Tetragonal MnCoZrSi2 from first principles

The starting structure is a calculated one from the Open Quantum Materials Database.

How was it computed?
PBEsol: plane-wave DFT (VASP), gave the structure
HSE06: hybrid DFT (our DFT code), at the PBEsol geometry

Computing times, on virtual CPUs of a shared AMD EPYC server
Method | k-points | One run
PBEsol (VASP) | 11×11×11 | not given
r2SCAN (our DFT code) | 11×11×11 | 72 s on 1 CPU
HSE06 (our DFT code) | 9×9×9 | 94 s on 8 CPUs
HSE12s (our DFT code) | 9×9×9 | 3.8 min on 8 CPUs
RPA@PBEsol (VASP) | n/a | not given
PBEsol+DMFT (w2dynamics) | 14×14×14 | not given
One run is the wall time to compute the 5-atom cell from scratch, at fixed geometry with those k-points, plus any analysis of its bands, orbitals and charges, which differs between methods. The RPA's time for a cell covers about twenty starts of its program, on the primitive cell and several k-meshes, which count as one run. DMFT's k-points and times are for primitive cells, which can have fewer atoms, and one run covers its bands and all the iterations of its loop.

The formation energy's elemental references include antiferromagnetic fcc Mn. The anisotropy is the energy with the spins across an axis, as a mean over such directions, less that with them along it. Here that axis is the crystal's main axis of symmetry. It is the spin-orbit part alone, with no dipolar or shape energy, for a perfectly ordered crystal at 0 K, from the magnetic force theorem on a finer k-mesh than the one listed (in the first method, 18×18×18). In tests on 17 metals, PBEsol gave the measured sign for 16, but came within a factor of two for only 10. HSE06 tends to make a metal's bands too wide and its moments too large, so a GGA is often nearer to measurement. Bulk MnCoZrSi2 was computed with parallel spins. At its relaxed geometry under PBEsol, the lower of two antiparallel starts ends within 15 meV per magnetic atom, so the true order is left open.

Where are the atoms?
The crystal is tetragonal (I-4m2). Its primitive cell in JSON:
{"lattice_angstrom": [[-3.7318, 0.0, 0.0], [0.0, 3.7318, 0.0], [1.8659, -1.8659, -4.8825]], "species": ["Si", "Si", "Mn", "Co", "Zr"], "fractional": [[0.6196, 0.6196, 0.2392], [0.3804, 0.3804, 0.7608], [0.25, 0.75, 0.5], [0.75, 0.25, 0.5], [0.0, 0.0, 0.0]]}

What is known of its stability?
At 0 K, PBEsol in our DFT code finds no imaginary vibration at the zone centre. The RPA's numerical error is about 5 meV per atom in a crystal with a clear gap and 15 in one without (40 in a magnetic metal), or at times three times that, so it doesn't resolve smaller differences. Its formation energies count from magnetic elements whose own energies can be 0.1 to 0.2 eV per atom off. In RPA@PBEsol (VASP), at the PBEsol geometry and so with some strain energy, this crystal's formation energy from the elements is −0.590 eV/atom.

What does the calculation predict?
Property | PBEsol | HSE06
Formation energy (eV/atom) | −0.719 | n/a
Spin moment per atom (μB) | 0.34 | 0.92
Volume per atom (Å³) | 13.60 | n/a
Magnetocrystalline anisotropy (positive for an easy axis), in meV/atom | −0.012 | n/a

It has no band gap in PBEsol, and the states at the Fermi level are mainly Mn d and Co d. It has none in HSE06 or HSE12s either. LDA in our DFT code disagrees on the spin moment per atom, giving 0.00 μB. Dynamical mean-field theory (PBEsol+DMFT in w2dynamics; U = 7.3 eV and J = 0.88 eV on Co d; U = 6 eV and J = 0.76 eV on Mn d) describes the paramagnet at 600 K. Such results depend on U and J. The paramagnet is a metal whose quasiparticles are damped, so its mass enhancement is rough. It has a mass enhancement of 3.0 and unscreened d moments of up to 1.6 μB.